Relaxed structures: Sc4Pt2CuZn

Films of Sc4Pt2CuZn with (11-20) faces were cut to different thicknesses. Each has the bulk's composition, and bare surfaces. Indices refer to the conventional cell of the ordered crystal (R-3m). On the cubic axes of the simpler crystal in which Cu and Zn aren't told apart, (11-20) is of the type {110}. The in-plane lattice was held at the bulk's, and all atoms relaxed.

Sc4Pt2CuZn (R-3m), relaxed in PBEsol:
{"group": "R-3m", "cell": {"a": 4.601, "c": 22.543}, "sites": [["Cu", "3a", 0, 0, 0], ["Pt", "6c", 0, 0, 0.2485], ["Sc", "6c", 0, 0, 0.123], ["Sc", "6c", 0, 0, 0.3731], ["Zn", "3b", 0, 0, 0.5]]}

The (11-20) surface of Sc4Pt2CuZn (R-3m), 4.6 Å film, relaxed in r2SCAN:
16
Lattice="8.0307 -0.0003 0 -2.6767 7.5717 0 0 0 15.3006" pbc="T T F"
Sc 6.762 0.951 6.437
Sc 3.994 2.913 6.421
Sc 1.36 4.659 6.421
Sc -1.408 6.62 6.437
Zn 4.015 0 6.541
Cu -1.338 3.786 6.726
Pt 1.367 1.888 6.897
Pt 3.987 5.683 6.897
Pt 5.325 1.898 8.403
Pt 0.029 5.674 8.403
Cu 0 0 8.574
Zn 2.677 3.786 8.759
Sc 2.698 0.873 8.88
Sc -0.069 2.835 8.864
Sc 5.423 4.737 8.864
Sc 2.656 6.699 8.88

The (11-20) surface of Sc4Pt2CuZn (R-3m), 4.6 Å film, relaxed in PBEsol:
16
Lattice="7.9699 0 0 -2.6562 7.5135 0 0 0 15.3006" pbc="T T F"
Sc 6.71 0.946 6.437
Sc 3.965 2.892 6.421
Sc 1.349 4.622 6.421
Sc -1.397 6.568 6.437
Zn 3.985 0 6.569
Cu -1.328 3.757 6.749
Pt 1.358 1.872 6.898
Pt 3.955 5.641 6.898
Pt 5.284 1.884 8.402
Pt 0.03 5.629 8.402
Cu 0 0 8.552
Zn 2.657 3.757 8.732
Sc 2.677 0.865 8.88
Sc -0.069 2.811 8.864
Sc 5.382 4.703 8.864
Sc 2.637 6.649 8.88

The (11-20) surface of Sc4Pt2CuZn (R-3m), 6.9 Å film, relaxed in r2SCAN:
24
Lattice="8.0307 -0.0003 0 -2.6767 7.5717 0 0 0 17.6012" pbc="T T F"
Zn 4.015 0 6.37
Sc 6.758 0.962 6.473
Sc 4.022 2.902 6.453
Sc 1.332 4.669 6.453
Sc -1.404 6.609 6.473
Cu -1.338 3.786 6.67
Pt 1.376 1.868 6.761
Pt 3.978 5.704 6.761
Cu 0 0 8.801
Sc 2.683 0.897 8.801
Pt 5.31 1.915 8.801
Sc -0.024 2.816 8.801
Zn 2.677 3.786 8.801
Sc 5.378 4.755 8.801
Pt 0.044 5.656 8.801
Sc 2.671 6.675 8.801
Pt 1.376 1.868 10.84
Pt 3.978 5.704 10.84
Cu -1.338 3.786 10.932
Sc 6.758 0.962 11.128
Sc 4.022 2.902 11.148
Sc 1.332 4.669 11.148
Sc -1.404 6.609 11.128
Zn 4.015 0 11.231

The (11-20) surface of Sc4Pt2CuZn (R-3m), 6.9 Å film, relaxed in PBEsol:
24
Lattice="7.9699 0 0 -2.6562 7.5135 0 0 0 17.6012" pbc="T T F"
Zn 3.985 0 6.409
Sc 6.708 0.956 6.491
Sc 3.993 2.881 6.467
Sc 1.321 4.632 6.467
Sc -1.394 6.558 6.491
Cu -1.328 3.757 6.697
Pt 1.366 1.855 6.775
Pt 3.947 5.659 6.775
Cu 0 0 8.801
Sc 2.668 0.889 8.801
Pt 5.273 1.904 8.801
Sc -0.023 2.796 8.801
Zn 2.657 3.757 8.801
Sc 5.337 4.718 8.801
Pt 0.041 5.61 8.801
Sc 2.646 6.624 8.801
Pt 1.366 1.855 10.827
Pt 3.947 5.659 10.827
Cu -1.328 3.757 10.904
Sc 6.708 0.956 11.11
Sc 3.993 2.881 11.134
Sc 1.321 4.632 11.134
Sc -1.394 6.558 11.11
Zn 3.985 0 11.192

The (11-20) surface of Sc4Pt2CuZn (R-3m), 9.2 Å film, relaxed in r2SCAN:
32
Lattice="8.0307 -0.0003 0 -2.6767 7.5717 0 0 0 19.9019" pbc="T T F"
Sc 6.75 0.975 6.413
Sc 4.042 2.897 6.374
Sc 1.312 4.675 6.374
Sc -1.396 6.596 6.413
Zn 4.015 0 6.452
Cu -1.338 3.786 6.704
Pt 1.369 1.886 6.8
Pt 3.985 5.686 6.8
Cu 0 0 8.576
Pt 5.318 1.912 8.623
Zn 2.677 3.786 8.608
Pt 0.036 5.659 8.623
Sc 2.668 0.912 8.844
Sc -0.03 2.824 8.845
Sc 5.384 4.747 8.845
Sc 2.686 6.66 8.844
Sc 6.722 0.961 11.056
Sc 4.024 2.874 11.058
Sc 1.33 4.698 11.058
Sc -1.368 6.61 11.056
Zn 4.015 0 11.294
Pt 1.374 1.874 11.279
Cu -1.338 3.786 11.326
Pt 3.98 5.698 11.279
Pt 5.324 1.9 13.102
Pt 0.03 5.672 13.102
Cu 0 0 13.197
Zn 2.677 3.786 13.45
Sc 2.651 0.889 13.528
Sc -0.058 2.81 13.489
Sc 5.412 4.761 13.489
Sc 2.703 6.683 13.528

The (11-20) surface of Sc4Pt2CuZn (R-3m), 9.2 Å film, relaxed in PBEsol:
32
Lattice="7.9699 0 0 -2.6562 7.5135 0 0 0 19.9019" pbc="T T F"
Sc 6.701 0.966 6.428
Sc 4.008 2.877 6.384
Sc 1.306 4.637 6.384
Sc -1.387 6.548 6.428
Zn 3.985 0 6.511
Cu -1.328 3.757 6.739
Pt 1.358 1.872 6.821
Pt 3.955 5.642 6.821
Cu 0 0 8.579
Pt 5.274 1.898 8.603
Zn 2.657 3.757 8.606
Pt 0.04 5.615 8.603
Sc 2.646 0.904 8.861
Sc -0.032 2.802 8.859
Sc 5.346 4.711 8.859
Sc 2.668 6.609 8.861
Sc 6.674 0.954 11.043
Sc 3.996 2.853 11.041
Sc 1.318 4.661 11.041
Sc -1.36 6.559 11.043
Zn 3.985 0 11.296
Pt 1.368 1.858 11.299
Cu -1.328 3.757 11.323
Pt 3.946 5.655 11.299
Pt 5.284 1.885 13.081
Pt 0.03 5.629 13.081
Cu 0 0 13.163
Zn 2.657 3.757 13.391
Sc 2.634 0.88 13.518
Sc -0.059 2.791 13.473
Sc 5.373 4.723 13.473
Sc 2.68 6.633 13.518

The (11-20) surface of Sc4Pt2CuZn (R-3m), 11.5 Å film, relaxed in r2SCAN:
40
Lattice="8.0307 -0.0003 0 -2.6767 7.5717 0 0 0 22.2025" pbc="T T F"
Zn 4.015 0 6.422
Sc 6.758 0.968 6.428
Sc 4.033 2.901 6.394
Sc 1.321 4.67 6.394
Sc -1.404 6.603 6.428
Cu -1.338 3.786 6.689
Pt 1.361 1.886 6.769
Pt 3.993 5.685 6.769
Pt 5.308 1.895 8.649
Pt 0.046 5.676 8.649
Cu 0 0 8.704
Zn 2.677 3.786 8.695
Sc 2.664 0.911 8.798
Sc -0.035 2.826 8.826
Sc 5.389 4.746 8.826
Sc 2.69 6.66 8.798
Zn 4.015 0 11.101
Sc 6.72 0.969 11.101
Pt 1.384 1.86 11.101
Sc 4.061 2.854 11.101
Cu -1.338 3.786 11.101
Sc 1.293 4.718 11.101
Pt 3.97 5.711 11.101
Sc -1.366 6.602 11.101
Sc 2.664 0.911 13.404
Sc -0.035 2.826 13.377
Sc 5.389 4.746 13.377
Sc 2.69 6.66 13.404
Cu 0 0 13.498
Zn 2.677 3.786 13.508
Pt 5.308 1.895 13.553
Pt 0.046 5.676 13.553
Pt 1.361 1.886 15.433
Pt 3.993 5.685 15.433
Cu -1.338 3.786 15.513
Zn 4.015 0 15.78
Sc 6.758 0.968 15.775
Sc 4.033 2.901 15.808
Sc 1.321 4.67 15.808
Sc -1.404 6.603 15.775

The (11-20) surface of Sc4Pt2CuZn (R-3m), 11.5 Å film, relaxed in PBEsol:
40
Lattice="7.9699 0 0 -2.6562 7.5135 0 0 0 22.2025" pbc="T T F"
Sc 3.999 2.88 6.424
Sc 1.314 4.633 6.424
Zn 3.985 0 6.486
Sc 6.709 0.959 6.46
Sc -1.395 6.554 6.46
Cu -1.328 3.757 6.738
Pt 1.35 1.873 6.801
Pt 3.964 5.641 6.801
Cu 0 0 8.721
Pt 5.267 1.883 8.659
Zn 2.657 3.757 8.711
Pt 0.047 5.631 8.659
Sc 2.644 0.904 8.821
Sc -0.034 2.804 8.849
Sc 5.348 4.71 8.849
Sc 2.67 6.609 8.821
Zn 3.985 0 11.101
Sc 6.671 0.961 11.101
Pt 1.375 1.848 11.101
Sc 4.032 2.832 11.101
Cu -1.328 3.757 11.101
Sc 1.282 4.682 11.101
Pt 3.939 5.666 11.101
Sc -1.358 6.552 11.101
Sc 2.644 0.904 13.382
Sc -0.034 2.804 13.353
Sc 5.348 4.71 13.353
Sc 2.67 6.609 13.382
Cu 0 0 13.481
Pt 5.267 1.883 13.543
Zn 2.657 3.757 13.491
Pt 0.047 5.631 13.543
Pt 1.35 1.873 15.402
Pt 3.964 5.641 15.402
Cu -1.328 3.757 15.464
Zn 3.985 0 15.717
Sc 6.709 0.959 15.742
Sc -1.395 6.554 15.742
Sc 3.999 2.88 15.778
Sc 1.314 4.633 15.778
